Relaxed structures: SiO2

In SiO2, every Si atom was replaced by C, Ge or Sn. Each began in the structure of SiO2, and the atoms and the lattice relaxed within its symmetry.

SiO2 (Ima2), relaxed in PBEsol (VASP):
{"group": "Ima2", "cell": {"a": 9.857, "b": 8.626, "c": 5.147}, "sites": [["O", "4a", 0, 0, 0.0582], ["O", "4b", 0.25, 0.1014, 0.0216], ["O", "8c", 0.057, 0.2158, 0.7125], ["Si", "8c", 0.0914, 0.1507, 0.0004]]}

CO2 (Ima2), relaxed in PBEsol (VASP):
{"group": "Ima2", "cell": {"a": 8.601, "b": 6.394, "c": 4.036}, "sites": [["C", "8c", 0.1077, 0.138, 0.9974], ["O", "4a", 0, 0, 0.123], ["O", "4b", 0.25, 0.04, 0.0699], ["O", "8c", 0.089, 0.1693, 0.6589]]}

GeO2 (Ima2), relaxed in PBEsol (VASP):
{"group": "Ima2", "cell": {"a": 10.924, "b": 8.3, "c": 5.08}, "sites": [["Ge", "8c", 0.1057, 0.1384, 0.9988], ["O", "4a", 0, 0, 0.1168], ["O", "4b", 0.25, 0.0546, 0.0674], ["O", "8c", 0.0862, 0.1761, 0.6618]]}

SnO2 (Imma), relaxed in PBEsol (VASP):
{"group": "Imma", "cell": {"a": 4.017, "b": 12.847, "c": 10.078}, "sites": [["O", "4a", 0, 0, 0], ["O", "4e", 0, 0.25, 0.0317], ["O", "8h", 0, 0.1088, 0.3261], ["Sn", "8h", 0, 0.1149, 0.1207]]}
